Relaxed structures: ScBO3

In ScBO3, every Sc atom was replaced by Al, V, Fe or Ga. Each began in the structure of ScBO3, and the atoms and the lattice relaxed within its symmetry.

FeBO3 (R-3c), held on the lattice of ScBO3, spin-polarized, relaxed in PBEsol:
{"group": "R-3c", "cell": {"a": 4.755, "c": 15.216}, "sites": [["B", "6a", 0, 0, 0.25], ["Fe", "6b", 0, 0, 0], ["O", "18e", 0, 0.2936, 0.75]]}
